Relaxed structures: GeH3BCl5NSi

Hydrostatic pressure was applied to GeH3BCl5NSi. The atoms and the lattice relaxed at each pressure.

GeH3BCl5NSi (P21/m), relaxed in HSE06+D3 (VASP):
{"group": "P2_1/m", "cell": {"a": 7.689, "b": 7.159, "c": 9.313, "beta": 92.34}, "sites": [["B", "2e", 0.3839, 0.25, 0.5686], ["Cl", "2e", 0.1649, 0.25, 0.5059], ["Cl", "2e", 0.3952, 0.25, 0.0466], ["Cl", "2e", 0.4611, 0.75, 0.5667], ["Cl", "4f", 0.1315, 0.0187, 0.8323], ["Ge", "2e", 0.3174, 0.75, 0.2444], ["H", "2e", 0.2911, 0.75, 0.0827], ["H", "4f", 0.2507, 0.5729, 0.312], ["N", "2e", 0.4362, 0.25, 0.7152], ["Si", "2e", 0.2841, 0.25, 0.845]]}

GeH3BCl5NSi (P21/m), at 1 GPa, relaxed in HSE06+D3 (VASP):
{"group": "P2_1/m", "cell": {"a": 7.391, "b": 6.808, "c": 9.077, "beta": 92.13}, "sites": [["B", "2e", 0.3801, 0.25, 0.5645], ["Cl", "2e", 0.1518, 0.25, 0.5027], ["Cl", "2e", 0.3929, 0.25, 0.0545], ["Cl", "2e", 0.4592, 0.75, 0.5749], ["Cl", "4f", 0.1218, 0.0065, 0.8339], ["Ge", "2e", 0.3086, 0.75, 0.2466], ["H", "2e", 0.2805, 0.75, 0.0811], ["H", "4f", 0.241, 0.5644, 0.3173], ["N", "2e", 0.4357, 0.25, 0.7141], ["Si", "2e", 0.2789, 0.25, 0.8477]]}

GeH3BCl5NSi (P21/m), at 1 GPa, relaxed in rVV10 (our DFT code):
{"group": "P2_1/m", "cell": {"a": 7.309, "b": 6.654, "c": 8.977, "beta": 92.17}, "sites": [["B", "2e", 0.3797, 0.25, 0.5609], ["Cl", "2e", 0.1456, 0.25, 0.497], ["Cl", "2e", 0.3938, 0.25, 0.0621], ["Cl", "2e", 0.4547, 0.75, 0.5814], ["Cl", "4f", 0.117, 0.5028, 0.834], ["Ge", "2e", 0.2998, 0.75, 0.2451], ["H", "2e", 0.2753, 0.75, 0.0756], ["H", "4f", 0.234, 0.5575, 0.3183], ["N", "2e", 0.436, 0.25, 0.7128], ["Si", "2e", 0.2775, 0.25, 0.8497]]}

GeH3BCl5NSi (P21/m), at 2 GPa, relaxed in HSE06+D3 (VASP):
{"group": "P2_1/m", "cell": {"a": 7.231, "b": 6.638, "c": 8.938, "beta": 91.93}, "sites": [["B", "2e", 0.377, 0.25, 0.5618], ["Cl", "2e", 0.1434, 0.25, 0.5006], ["Cl", "2e", 0.3902, 0.25, 0.059], ["Cl", "2e", 0.4585, 0.75, 0.5799], ["Cl", "4f", 0.116, 0, 0.8341], ["Ge", "2e", 0.3048, 0.75, 0.2486], ["H", "2e", 0.2763, 0.75, 0.0806], ["H", "4f", 0.2372, 0.5599, 0.3211], ["N", "2e", 0.4344, 0.25, 0.7132], ["Si", "2e", 0.275, 0.25, 0.8492]]}

GeH3BCl5NSi (P21/m), at 2 GPa, relaxed in rVV10 (our DFT code):
{"group": "P2_1/m", "cell": {"a": 7.175, "b": 6.543, "c": 8.876, "beta": 91.92}, "sites": [["B", "2e", 0.3773, 0.25, 0.5591], ["Cl", "2e", 0.1386, 0.25, 0.4961], ["Cl", "2e", 0.3924, 0.25, 0.0654], ["Cl", "2e", 0.4537, 0.75, 0.5848], ["Cl", "4f", 0.113, 0.5072, 0.8344], ["Ge", "2e", 0.2966, 0.75, 0.2471], ["H", "2e", 0.2717, 0.75, 0.0758], ["H", "4f", 0.2311, 0.5545, 0.3219], ["N", "2e", 0.4352, 0.25, 0.7121], ["Si", "2e", 0.2749, 0.25, 0.8511]]}

GeH3BCl5NSi (P21/m), at 2 GPa, relaxed in r2SCAN+D3(BJ) (our DFT code):
{"group": "P2_1/m", "cell": {"a": 7.144, "b": 6.533, "c": 8.898, "beta": 92.08}, "sites": [["B", "2e", 0.3762, 0.25, 0.5615], ["Cl", "2e", 0.1382, 0.25, 0.5], ["Cl", "2e", 0.3934, 0.25, 0.0621], ["Cl", "2e", 0.4568, 0.75, 0.5817], ["Cl", "4f", 0.1145, 0.5046, 0.8345], ["Ge", "2e", 0.3002, 0.75, 0.2485], ["H", "2e", 0.2713, 0.75, 0.08], ["H", "4f", 0.2346, 0.557, 0.3222], ["N", "2e", 0.4352, 0.25, 0.7134], ["Si", "2e", 0.2755, 0.25, 0.8507]]}

GeH3BCl5NSi (P21/m), at 3 GPa, relaxed in HSE06+D3 (VASP):
{"group": "P2_1/m", "cell": {"a": 7.121, "b": 6.519, "c": 8.839, "beta": 91.94}, "sites": [["B", "2e", 0.3759, 0.25, 0.5604], ["Cl", "2e", 0.1386, 0.25, 0.499], ["Cl", "2e", 0.3901, 0.25, 0.0625], ["Cl", "2e", 0.4566, 0.75, 0.5823], ["Cl", "4f", 0.1131, 0.5044, 0.8342], ["Ge", "2e", 0.3015, 0.75, 0.2487], ["H", "2e", 0.2731, 0.75, 0.0791], ["H", "4f", 0.2342, 0.5566, 0.3224], ["N", "2e", 0.4344, 0.25, 0.713], ["Si", "2e", 0.2736, 0.25, 0.8505]]}

GeH3BCl5NSi (P21/m), at 3 GPa, relaxed in rVV10 (our DFT code):
{"group": "P2_1/m", "cell": {"a": 7.078, "b": 6.46, "c": 8.795, "beta": 91.73}, "sites": [["B", "2e", 0.3766, 0.25, 0.558], ["Cl", "2e", 0.1347, 0.25, 0.4954], ["Cl", "2e", 0.3918, 0.25, 0.0684], ["Cl", "2e", 0.4513, 0.75, 0.5869], ["Cl", "4f", 0.1108, 0.5103, 0.8347], ["Ge", "2e", 0.2936, 0.75, 0.2478], ["H", "2e", 0.2689, 0.75, 0.0751], ["H", "4f", 0.2284, 0.5523, 0.3238], ["N", "2e", 0.4353, 0.25, 0.712], ["Si", "2e", 0.2737, 0.25, 0.8525]]}

GeH3BCl5NSi (P21/m), at 3 GPa, relaxed in r2SCAN+D3(BJ) (our DFT code):
{"group": "P2_1/m", "cell": {"a": 7.046, "b": 6.442, "c": 8.803, "beta": 91.97}, "sites": [["B", "2e", 0.3757, 0.25, 0.5602], ["Cl", "2e", 0.1345, 0.25, 0.4985], ["Cl", "2e", 0.3928, 0.25, 0.0656], ["Cl", "2e", 0.4541, 0.75, 0.5839], ["Cl", "4f", 0.112, 0.508, 0.8347], ["Ge", "2e", 0.2972, 0.75, 0.2486], ["H", "2e", 0.2684, 0.75, 0.0785], ["H", "4f", 0.2318, 0.5544, 0.3234], ["N", "2e", 0.4354, 0.25, 0.7134], ["Si", "2e", 0.2743, 0.25, 0.8522]]}
